Relaxed structures: Na2Ga2SeTe3

Biaxial strain was applied to Na2Ga2SeTe3 in the (010) plane. Positive strain is tensile. Indices refer to the conventional cell of the ordered crystal (Fmm2). On the tetragonal axes of the simpler crystal in which Se and Te aren't told apart, (010) is of the type {110}. The atoms and the rest of the lattice relaxed, so that the only stress is the imposed one.

Na2Ga2SeTe3 (Fmm2), -2.4% biaxial strain in the (010) plane, relaxed in PBEsol (VASP):
{"group": "Fmm2", "cell": {"a": 6.493, "b": 11.532, "c": 10.944}, "sites": [["Ga", "8d", 0.2439, 0, 0.9944], ["Na", "8b", 0.25, 0.25, 0.2512], ["Se", "4a", 0, 0, 0.8256], ["Te", "4a", 0, 0, 0.185], ["Te", "8c", 0, 0.1783, 0.4992]]}

Na2Ga2SeTe3 (Fmm2), -1.2% biaxial strain in the (010) plane, relaxed in PBEsol (VASP):
{"group": "Fmm2", "cell": {"a": 6.573, "b": 11.443, "c": 11.078}, "sites": [["Ga", "8d", 0.2433, 0, 0.9944], ["Na", "8b", 0.25, 0.25, 0.2513], ["Se", "4a", 0, 0, 0.8279], ["Te", "4a", 0, 0, 0.1827], ["Te", "8c", 0, 0.1783, 0.4989]]}

Na2Ga2SeTe3 (Fmm2), +1.2% biaxial strain in the (010) plane, relaxed in PBEsol (VASP):
{"group": "Fmm2", "cell": {"a": 6.733, "b": 11.284, "c": 11.347}, "sites": [["Ga", "8d", 0.2425, 0, 0.9944], ["Na", "8b", 0.25, 0.25, 0.252], ["Se", "4a", 0, 0, 0.8327], ["Te", "4a", 0, 0, 0.178], ["Te", "8c", 0, 0.1781, 0.4983]]}

Na2Ga2SeTe3 (Fmm2), +2.4% biaxial strain in the (010) plane, relaxed in PBEsol (VASP):
{"group": "Fmm2", "cell": {"a": 6.813, "b": 11.219, "c": 11.482}, "sites": [["Ga", "8d", 0.2422, 0, 0.9943], ["Na", "8b", 0.25, 0.25, 0.2524], ["Se", "4a", 0, 0, 0.835], ["Te", "4a", 0, 0, 0.1756], ["Te", "8c", 0, 0.1778, 0.498]]}

Na2Ga2SeTe3 (Fmm2), +2.4% biaxial strain in the (010) plane, other dimensions held, relaxed in PBEsol (VASP):
{"group": "Fmm2", "cell": {"a": 6.813, "b": 11.36, "c": 11.482}, "sites": [["Ga", "8d", 0.2425, 0, 0.9945], ["Na", "8b", 0.25, 0.25, 0.2521], ["Se", "4a", 0, 0, 0.8356], ["Te", "4a", 0, 0, 0.1756], ["Te", "8c", 0, 0.1763, 0.4978]]}
